In3Al3P3Sb2As (Aem2)

In3Al3P3Sb2As was built from InAlPAs (Pmm2; itself made from InP by substitution) by replacing 66.7% of the As by Sb in an ordered pattern, then rearranging the Sb and As atoms into a pattern of space group Aem2.

How was it computed?
We optimised the atoms and lattice with plane-wave r2SCAN in our DFT code, keeping the symmetry. For comparison we relaxed it with PBE (our DFT code) and the machine-learned potential PET-MAD-S 1.6.

Computing times, on virtual CPUs of a shared Intel Xeon (Granite Rapids) server
Method | k-points | One run
r2SCAN (our DFT code) | 4×4×2 | 1.9 min on 6 CPUs
r2SCAN (VASP) | 4×4×2 | not given
PBE (our DFT code) | 4×4×2 | 95 s on 4 CPUs
PET-MAD-S 1.6 | n/a | under 1 s on 1 CPU
One run is the wall time to compute the 24-atom cell from scratch, at fixed geometry with those k-points, plus any analysis of its bands, orbitals and charges, which differs between methods.

The formation energy's elemental references include orthorhombic P.

Where are the atoms?
{"space_group": "Aem2 (No. 39)", "abc_angstrom": [12.824, 8.341, 11.658], "angles": [90, 90, 90], "sites": [["Al", "4a", 0, 0, 0.4965], ["Al", "4c", 0.1391, 0.25, 0.7418], ["Al", "4c", 0.1437, 0.25, 0.246], ["P", "4c", 0.0007, 0.25, 0.3804], ["P", "8d", 0.1403, 0.0004, 0.1326], ["Sb", "4c", 0.6855, 0.25, 0.3614], ["As", "4c", 0.3015, 0.25, 0.3657], ["Sb", "4b", 0.5, 0, 0.1137], ["In", "8d", 0.6959, 0.0089, 0.0072], ["In", "4c", 0.4844, 0.25, 0.2648]]}

What does the calculation predict?
Property | Method and value
Band gap (eV) | r2SCAN gives 0.25, PBE gives 0.00
Formation energy (eV/atom) | r2SCAN gives −0.406, PBE gives −0.285, PET-MAD-S 1.6 gives −0.403
Volume per atom (Å³) | r2SCAN gives 25.98, PBE gives 26.63, PET-MAD-S 1.6 gives 25.89
Bulk modulus (GPa) | PET-MAD-S 1.6 gives 59

The r2SCAN gap is so narrow that the bands may be crossed or inverted.

What is known of its stability?
At 0 K, PET-MAD-S 1.6 finds no imaginary vibration at the zone centre.